Relaxed structures: Cs2SiP2

A uniaxial stress strained Cs2SiP2 along [010]. Positive strain is tensile. The atoms and the rest of the lattice relaxed, so that the only stress is the imposed one.

Cs2SiP2 (Ibam), relaxed in PBEsol (Quantum ESPRESSO):
{"group": "Ibam", "cell": {"a": 7.382, "b": 14.072, "c": 6.143}, "sites": [["Cs", "8j", 0.1677, 0.1471, 0.5], ["P", "8j", 0.1535, 0.4114, 0.5], ["Si", "4b", 0, 0.5, 0.25]]}

Cs2SiP2 (Ibam), -0.5% uniaxial strain along [010], relaxed in PBEsol (Quantum ESPRESSO):
{"group": "Ibam", "cell": {"a": 7.396, "b": 14.003, "c": 6.144}, "sites": [["Cs", "8j", 0.1671, 0.1471, 0.5], ["P", "8j", 0.1532, 0.411, 0.5], ["Si", "4b", 0, 0.5, 0.25]]}

Cs2SiP2 (Ibam), -1% uniaxial strain along [010], relaxed in PBEsol (Quantum ESPRESSO):
{"group": "Ibam", "cell": {"a": 7.412, "b": 13.932, "c": 6.145}, "sites": [["Cs", "8j", 0.1664, 0.147, 0.5], ["P", "8j", 0.1528, 0.4106, 0.5], ["Si", "4b", 0, 0.5, 0.25]]}

Cs2SiP2 (Ibam), -1.5% uniaxial strain along [010], relaxed in PBEsol (Quantum ESPRESSO):
{"group": "Ibam", "cell": {"a": 7.428, "b": 13.862, "c": 6.145}, "sites": [["Cs", "8j", 0.1658, 0.1469, 0.5], ["P", "8j", 0.1525, 0.4101, 0.5], ["Si", "4b", 0, 0.5, 0.25]]}

Cs2SiP2 (Ibam), -1.5% uniaxial strain along [010], other dimensions held, relaxed in PBEsol (Quantum ESPRESSO):
{"group": "Ibam", "cell": {"a": 7.382, "b": 13.862, "c": 6.143}, "sites": [["Cs", "8j", 0.165, 0.1472, 0.5], ["P", "8j", 0.1534, 0.4102, 0.5], ["Si", "4b", 0, 0.5, 0.25]]}
